Relaxed structures: Pt2Se3Te

Sheets with different numbers of layers were taken from layered Pt2Se3Te, stacked as in the bulk. Each sheet stands free in vacuum, and its atoms and in-plane lattice relaxed.

A sheet of Pt2Se3Te (C2/m), 1 layer, relaxed in r2SCAN+rVV10:
12
Lattice="12.9664 0 0 0 3.7517 0 0 0 15.9257" pbc="T T F"
Te 2.179 0 6.357
Se 11.807 1.876 6.607
Se 5.486 1.876 6.67
Se 8.642 0 6.83
Pt 12.942 0 7.843
Pt 3.272 1.876 7.854
Pt 6.463 0 8.072
Pt 9.759 1.876 8.082
Se 1.093 1.876 9.095
Se 4.249 0 9.256
Se 10.894 0 9.319
Te 7.556 1.876 9.569

A sheet of Pt2Se3Te (C2/m), 1 layer, relaxed in rVV10:
12
Lattice="13.2347 0 0 0 3.8285 0 0 0 15.9257" pbc="T T F"
Te 2.224 0 6.324
Se 5.599 1.914 6.646
Se 12.052 1.914 6.581
Se 8.82 0 6.805
Pt 13.211 0 7.842
Pt 3.339 1.914 7.852
Pt 6.597 0 8.074
Pt 9.96 1.914 8.084
Se 1.117 1.914 9.121
Se 4.337 0 9.28
Se 11.119 0 9.344
Te 7.713 1.914 9.601

A sheet of Pt2Se3Te (C2/m), 2 layers, relaxed in r2SCAN+rVV10:
24
Lattice="13.0483 0 0 0 3.7744 0 0 0 21.1404" pbc="T T F"
Te 2.167 0 6.255
Se 5.481 1.887 6.479
Se 11.908 1.887 6.497
Se 8.687 0 6.638
Pt 3.285 1.887 7.721
Pt 13.021 0 7.754
Pt 6.484 0 7.867
Pt 9.8 1.887 7.907
Se 1.115 1.887 8.985
Se 4.295 0 9.085
Se 10.905 0 9.145
Te 7.569 1.887 9.335
Te 12.024 1.887 11.806
Se 8.688 0 11.996
Se 2.249 0 12.055
Se 5.43 1.887 12.155
Pt 9.793 1.887 13.233
Pt 0.061 0 13.273
Pt 6.572 0 13.386
Pt 3.26 1.887 13.42
Se 10.906 0 14.502
Se 7.685 1.887 14.644
Se 1.064 1.887 14.662
Te 4.378 0 14.885

A sheet of Pt2Se3Te (C2/m), 2 layers, relaxed in rVV10:
24
Lattice="13.3531 0 0 0 3.8621 0 0 0 21.1404" pbc="T T F"
Te 2.237 0 6.318
Se 5.599 1.931 6.531
Se 12.21 1.931 6.522
Se 8.883 0 6.644
Pt 13.336 0 7.82
Pt 3.369 1.931 7.819
Pt 6.638 0 7.929
Pt 10.029 1.931 7.935
Se 1.137 1.931 9.091
Se 4.413 0 9.2
Se 11.152 0 9.197
Te 7.764 1.931 9.399
Te 12.286 1.931 11.741
Se 2.285 0 11.941
Se 8.899 0 11.943
Se 5.56 1.931 12.049
Pt 0.059 0 13.212
Pt 10.022 1.931 13.206
Pt 6.715 0 13.32
Pt 3.329 1.931 13.322
Se 11.167 0 14.496
Se 1.098 1.931 14.61
Se 7.841 1.931 14.618
Te 4.461 0 14.823

A sheet of Pt2Se3Te (C2/m), 3 layers, relaxed in r2SCAN+rVV10:
36
Lattice="13.0917 0 0 0 3.7859 0 0 0 26.3552" pbc="T T F"
Te 2.192 0 6.2
Se 5.5 1.893 6.438
Se 11.957 1.893 6.415
Se 8.711 0 6.569
Pt 13.071 0 7.674
Pt 3.301 1.893 7.673
Pt 6.512 0 7.816
Pt 9.838 1.893 7.824
Se 1.111 1.893 8.91
Se 4.315 0 9.032
Se 10.948 0 9.05
Te 7.615 1.893 9.265
Te 12.039 1.893 11.699
Se 2.217 0 11.858
Se 8.741 0 11.879
Se 5.438 1.893 11.955
Pt 0.054 0 13.144
Pt 9.823 1.893 13.146
Pt 6.573 0 13.209
Pt 3.25 1.893 13.212
Se 10.957 0 14.4
Se 1.087 1.893 14.497
Se 7.655 1.893 14.476
Te 4.356 0 14.656
Te 8.78 0 17.091
Se 5.448 1.893 17.305
Se 12.08 1.893 17.323
Se 2.193 0 17.445
Pt 6.557 0 18.531
Pt 9.884 1.893 18.539
Pt 0.003 0 18.682
Pt 3.325 1.893 18.682
Se 7.684 1.893 19.786
Se 4.438 0 19.94
Se 10.895 0 19.917
Te 1.112 1.893 20.155

A sheet of Pt2Se3Te (C2/m), 3 layers, relaxed in rVV10:
36
Lattice="13.4122 0 0 0 3.8774 0 0 0 26.3552" pbc="T T F"
Te 2.258 0 6.319
Se 5.623 1.939 6.545
Se 12.27 1.939 6.509
Se 8.922 0 6.643
Pt 13.4 0 7.801
Pt 3.387 1.939 7.822
Pt 6.673 0 7.932
Pt 10.08 1.939 7.92
Se 1.139 1.939 9.071
Se 4.435 0 9.195
Se 11.21 0 9.17
Te 7.813 1.939 9.384
Te 12.337 1.939 11.706
Se 2.258 0 11.824
Se 8.968 0 11.872
Se 5.569 1.939 11.902
Pt 0.06 0 13.166
Pt 6.727 0 13.188
Pt 3.324 1.939 13.189
Pt 10.07 1.939 13.167
Se 11.228 0 14.453
Se 1.126 1.939 14.531
Se 7.828 1.939 14.484
Te 4.46 0 14.649
Te 8.984 0 16.971
Se 5.587 1.939 17.185
Se 12.362 1.939 17.16
Se 2.246 0 17.284
Pt 6.717 0 18.436
Pt 10.124 1.939 18.424
Pt 13.41 0 18.533
Pt 3.397 1.939 18.554
Se 7.874 1.939 19.712
Se 4.527 0 19.846
Se 11.174 0 19.81
Te 1.126 1.939 20.037
